BaSc2ZrO6 (Pmc21)

BaSc2ZrO6 was derived from BaSc2HfO6 (Pmc21; itself made from GdScO3 by substitution) by replacing Hf by Zr.

The geometry is from PBEsol (VASP, 520 eV cutoff) under symmetry constraints. Single-point runs followed with r2SCAN (VASP). Values from the machine-learned potential MACE-MPA-0 follow a separate relaxation.

Computing times, on virtual CPUs of a shared server
Method | k-points | One run
PBEsol (VASP) | 3×4×4 | 4.1 min on 2 CPUs
r2SCAN (VASP) | 3×4×4 | 3.6 min on 6 CPUs
MACE-MPA-0 | n/a | under 1 s on 1 CPU
One run is the wall time to compute the 20-atom cell from scratch, at fixed geometry with those k-points, plus any analysis of its bands, orbitals and charges, which differs between methods.

Band gap (eV): PBEsol gives 3.23, r2SCAN gives 3.78
Formation energy (eV/atom): PBEsol gives −3.386, MACE-MPA-0 gives −3.387
Volume per atom (Å³): PBEsol gives 12.59, MACE-MPA-0 gives 13.14
Bulk modulus (GPa): MACE-MPA-0 gives 149
Harmonic-mean electron mass (m_e): PBEsol gives 1.380

In PBEsol the gap is indirect; the valence edge is mainly O p; the conduction edge is mainly Zr d and Sc d.

At 0 K, MACE-MPA-0 finds no imaginary vibration in a supercell of 80 atoms.

The crystal is orthorhombic, Pmc21 (No. 26), with a = 8.199 Å, b = 5.417 Å, c = 5.670 Å. Its sites are O 4c (0.343, 0.445, 0.311), 4c (0.257, 0.097, 0.669), 2a (0, 0.270, 0.011), 2b (1/2, 0.106, 0.942); Sc 4c (0.264, 0.238, 0.010); Ba 2a (0, 0.249, 0.482); Zr 2b (1/2, 0.742, 0.084). Ba has 5 O at 2.50 to 2.82 Å; Zr has 8 O at 2.12 to 2.43 Å; Sc has 6 O at 2.03 to 2.17 Å.